Trigonal CdGeAl2O5 from first principles

This crystal was built from CdGeGa2O5 (P3m1; itself made from Ge2Sb2Te5 by substitution) by replacing Ga by Al.

We optimised the atoms and lattice with plane-wave r2SCAN+rVV10 in VASP, keeping the symmetry. We then ran the hybrid HSE06 (VASP) on the result. For comparison we relaxed it with rev-vdW-DF2 (VASP).

Computing times, on virtual CPUs of a shared Intel Xeon server
Method | k-points | One run
r2SCAN+rVV10 (VASP) | 9×9×2 | not given
rev-vdW-DF2 (VASP) | 9×9×2 | not given
MS2 (GPAW) | 9×9×2 | 2.2 min on 2 CPUs
TASK (VASP) | 9×9×2 | not given
revM11 (VASP) | 5×5×1 | not given
HSE06 (VASP) | 5×5×1 | not given
RPA@r2SCAN (VASP) | n/a | not given
One run is the wall time to compute the 9-atom cell from scratch, at fixed geometry with those k-points, plus any analysis of its bands, orbitals and charges, which differs between methods. The RPA's time for a cell covers about twenty starts of its program, on the primitive cell and several k-meshes, which count as one run.

A machine-learned potential finds that this structure, once disturbed, distorts and gains at least 197 meV per atom.

data_CdGeAl2O5
_symmetry_space_group_name_H-M 'P3m1'
_symmetry_Int_Tables_number 156
_cell_length_a 2.986
_cell_length_b 2.986
_cell_length_c 12.783
_cell_angle_alpha 90
_cell_angle_beta 90
_cell_angle_gamma 120
loop_
_atom_site_label
_atom_site_fract_x
_atom_site_fract_y
_atom_site_fract_z
O1 0 0 0.9999
O2 0.6667 0.3333 0.7596
O3 0.3333 0.6667 0.2426
O4 0.3333 0.6667 0.6086
O5 0.6667 0.3333 0.3927
Al1 0 0 0.6567
Al2 0 0 0.3429
Ge1 0.6667 0.3333 0.1173
Cd1 0.3333 0.6667 0.8795

The RPA's numerical error is about 5 meV per atom in a crystal with a clear gap and 15 in one without, or at times three times that, so it doesn't resolve smaller differences. In RPA@r2SCAN (VASP), at the r2SCAN+rVV10 geometry, this crystal's formation energy from the elements is −2.029 eV/atom.

Property | Method and value
Band gap (eV) | r2SCAN+rVV10 gives 1.66, HSE06 gives 2.28, rev-vdW-DF2 gives 1.28
Formation energy (eV/atom) | r2SCAN+rVV10 gives −2.068, rev-vdW-DF2 gives −2.026
Volume per atom (Å³) | r2SCAN+rVV10 gives 10.97, rev-vdW-DF2 gives 11.26
Harmonic-mean electron mass (m_e) | rev-vdW-DF2 gives 0.390

In r2SCAN+rVV10 the gap is indirect; the valence edge is mainly O p and Ge s; the conduction edge is mainly O p, O s and Cd s. TASK in the program VASP disagrees on the harmonic-mean electron mass, giving 1.692 m_e. revM11 typically makes a semiconductor's gap 4.3 eV too wide. The hybrid revM11 in the program VASP disagrees on the band gap, giving 7.34 eV.